Tetragonal SrCa2NSb from first principles

SrCa2NSb was derived from Ca3NSb (Pm-3m) by replacing 33.3% of the Ca by Sr in an ordered pattern.

The geometry is from PBEsol (VASP, 520 eV cutoff) under symmetry constraints. Single-point runs followed with G0W0@PBE (VASP). Values from the machine-learned potential PET-OMAD-S follow a separate relaxation.

Computing times, on virtual CPUs of a shared server
Method | k-points | One run
PBEsol (VASP) | 5×5×5 | 22 s on 1 CPU
LAK (VASP) | 5×5×5 | 91 s on 1 CPU
PBE0 (VASP) | 3×3×3 | 2.5 min on 1 CPU
G0W0@PBE (VASP) | 2×2×2 | 6.6 min on 6 CPUs
PET-OMAD-S | n/a | under 1 s on 1 CPU
One run is the wall time to compute the 5-atom cell from scratch, at fixed geometry with those k-points, plus any analysis of its bands, orbitals and charges, which differs between methods.

The G0W0@PBE gap is rough, as its k-mesh is coarse. The thermal expansion is from quasi-harmonic theory to first order, for the perfect crystal. Against 85 measured crystals, PBEsol's mean coefficient was typically 8% off in insulators and 12% in metals, mostly too low, and one time in ten a quarter off or more. The phonons were computed in supercells, with k-meshes of their own. The learned potential's expansion is only a rough guide: typically 10% off PBEsol's, and at times a third or more.

data_SrCa2NSb
_symmetry_space_group_name_H-M 'P4/mmm'
_symmetry_Int_Tables_number 123
_cell_length_a 4.845
_cell_length_b 4.845
_cell_length_c 5.105
_cell_angle_alpha 90
_cell_angle_beta 90
_cell_angle_gamma 90
loop_
_atom_site_label
_atom_site_fract_x
_atom_site_fract_y
_atom_site_fract_z
N1 0.5 0.5 0.5
Sr1 0.5 0.5 0
Ca1 0 0.5 0.5
Sb1 0 0 0

Property | PBEsol | G0W0@PBE | PET-OMAD-S
Band gap (eV) | 0.14 | 0.56 | n/a
Formation energy (eV/atom) | −1.100 | n/a | n/a
Volume per atom (Å³) | 23.97 | n/a | 23.80
Mean linear thermal expansion coefficient at 300 K (10⁻⁶/K) | 13.0 | n/a | 14.6

The PBEsol gap is so narrow that the bands may be crossed or inverted. The hybrid PBE0 in the program VASP disagrees on the band gap, giving 1.64 eV. G0W0@LDA in the program ABINIT has no result, as it failed a test of convergence.

At 0 K, PBEsol finds no imaginary vibration at the zone centre.